Computed properties of Mg2Bi (I4/mmm)

This crystal was modelled from In2Bi (P6/mmm) by replacing In by Mg, then relaxing it anew from a structure of space group Fmmm.

We optimised the atoms and lattice with plane-wave PBE in GPAW, keeping the symmetry. We then ran PBE+D3(BJ)+SOC (VASP) on the result. For comparison we relaxed it with the machine-learned potential SevenNet-l3i5.

Computing times, on virtual CPUs of a shared server
Method | k-points | One run
PBE (GPAW) | 11×11×11 | 4.8 min on 2 CPUs
PBE+D3(BJ)+SOC (VASP) | 11×11×11 | not given
r2SCAN (VASP) | 11×11×11 | not given
SevenNet-l3i5 | n/a | under 1 s on 1 CPU
One run is the wall time to compute the 3-atom cell from scratch, at fixed geometry with those k-points, plus any analysis of its bands, orbitals and charges, which differs between methods.

The cell relaxed into a higher symmetry, space group 139. The density of states is a broadened average over interpolated bands, and can be 20% or more from the value at the Fermi level itself. The Fermi velocity is from interpolated bands, which at times puts it 10 to 20% too low.

Property | Method and value
Formation energy (eV/atom) | PBE gives −0.046, SevenNet-l3i5 gives −0.029
Volume per atom (Å³) | PBE gives 25.94, SevenNet-l3i5 gives 25.73
Bulk modulus (GPa) | SevenNet-l3i5 gives 41
Density of states at E_F (states/eV per atom) | PBE gives 0.44, PBE+D3(BJ)+SOC gives 0.44
Highest phonon at Γ (cm⁻¹) | SevenNet-l3i5 gives 220
Mean Fermi velocity (10⁵ m/s) | PBE gives 9.7, PBE+D3(BJ)+SOC gives 8.6

It has no band gap in PBE, and the states at the Fermi level are mainly Bi p and Mg s.

At 0 K, local-orbital LDA in the program SIESTA finds no imaginary vibration at the zone centre.

The crystal is tetragonal (I4/mmm). Its primitive cell in extended XYZ format, in Å:
3
Lattice="2.4066 2.4066 0 -2.4066 2.4066 0 2.4066 0 6.7194" pbc="T T T"
Mg 2.407 2.407 4.426
Mg 0 2.407 2.293
Bi 0 0 0